Computed properties of Ti2Ir (Fd-3m)

Ti2Ir was derived from Ti2Co (Fd-3m) by replacing Co by Ir.

Method
We optimised the atoms and lattice with plane-wave PBEsol in Quantum ESPRESSO, keeping the symmetry. We then ran r2SCAN (VASP) on the result. For comparison we relaxed it with the machine-learned potential SevenNet-l3i5.

Computing times, on virtual CPUs of a shared Intel Xeon server
Method | k-points | One run
PBEsol (Quantum ESPRESSO) | 5×5×5 | 5 min on 16 CPUs
r2SCAN (VASP) | 5×5×5 | not given
SevenNet-l3i5 | n/a | 1.5 s on 1 CPU
One run is the wall time to compute the 24-atom cell from scratch, at fixed geometry with those k-points, plus any analysis of its bands, orbitals and charges, which differs between methods.

The density of states is a broadened average over interpolated bands, and can be 20% or more from the value at the Fermi level itself.

Structure
{"space_group": "Fd-3m (No. 227, origin choice 1)", "abc_angstrom": [11.545, 11.545, 11.545], "angles": [90, 90, 90], "sites": [["Ti", "16c", 0.125, 0.125, 0.125], ["Ti", "48f", 0, 0, 0.313], ["Ir", "32e", 0.1563, 0.1563, 0.3437]]}

Properties
Property | Method and value
Formation energy (eV/atom) | PBEsol gives −0.603, SevenNet-l3i5 gives −0.658
Volume per atom (Å³) | PBEsol gives 16.03, SevenNet-l3i5 gives 16.48
Bulk modulus (GPa) | SevenNet-l3i5 gives 183
Density of states within 0.4 eV of E_F (states/eV per atom) | PBEsol gives 1.25, r2SCAN gives 1.11

It has no band gap in PBEsol, and the states at the Fermi level are mainly Ti d.

Stability
At 0 K, SevenNet-l3i5 finds no imaginary vibration at the zone centre.